Crystal record: Mn6AlGa2Si3 (Immm)

Mn6AlGa2Si3 was modelled from Mn2AlSi (I4/mmm) by replacing 66.7% of the Al by Ga in an ordered pattern.

The DFT code relaxed the cell in PBEsol, with the DFT code's soft PAW datasets, plane waves to 420 eV, Gaussian smearing of 0.1 eV. A copy was also relaxed with the machine-learned potential MACE-MPA-0 and r2SCAN.

Computing times, on virtual CPUs of a shared AMD EPYC server
Method | k-points | One run
PBEsol | 8×8×8 | 2.3 min on 1 CPU
r2SCAN | 8×8×8 | 89 s on 2 CPUs
MACE-MPA-0 | n/a | under 1 s on 1 CPU
PBEsol+DMFT (w2dynamics) | 10×10×10 | not given
One run is the wall time to compute the 12-atom cell from scratch, at fixed geometry with those k-points, plus any analysis of its bands, orbitals and charges, which differs between methods. DMFT's k-points and times are for primitive cells, which can have fewer atoms, and one run covers its bands and all the iterations of its loop.

The formation energy's elemental references include antiferromagnetic fcc Mn. Bulk Mn6AlGa2Si3 was computed with parallel spins. At its relaxed geometry under PBEsol, the lower of two antiparallel starts ends about 15 meV per magnetic atom higher, and no other order was tried.

data_Mn6AlGa2Si3
_symmetry_space_group_name_H-M 'Immm'
_symmetry_Int_Tables_number 71
_cell_length_a 3.725
_cell_length_b 6.821
_cell_length_c 11.233
_cell_angle_alpha 90
_cell_angle_beta 90
_cell_angle_gamma 90
loop_
_atom_site_label
_atom_site_fract_x
_atom_site_fract_y
_atom_site_fract_z
Ga1 0 0 0.3319
Al1 0 0 0
Si1 0.5 0 0.1623
Si2 0 0.5 0
Mn1 0 0.2504 0.1672
Mn2 0 0.2461 0.5

At 0 K, PBEsol finds no imaginary vibration at the zone centre. Its PBEsol energy of mixing from Mn2AlSi and Mn2GaSi in the I4/mmm structure is −3 meV/atom.

Formation energy (eV/atom): PBEsol gives −0.246, MACE-MPA-0 gives −0.235
Spin moment per atom (μB): PBEsol gives 0.98, r2SCAN gives 1.22
Volume per atom (Å³): PBEsol gives 11.89, MACE-MPA-0 gives 12.60
Bulk modulus (GPa): PBEsol gives 176, MACE-MPA-0 gives 127

It has no band gap in PBEsol, and the states at the Fermi level are mainly Mn d. Dynamical mean-field theory (PBEsol+DMFT in w2dynamics; U = 6 eV and J = 0.76 eV on Mn d) describes the paramagnet at 600 K. Such results depend on U and J. The paramagnet is a bad metal, in which d electrons of Mn scatter too strongly to form quasiparticles, so it has no mass enhancement. It has unscreened d moments of up to 1.9 μB.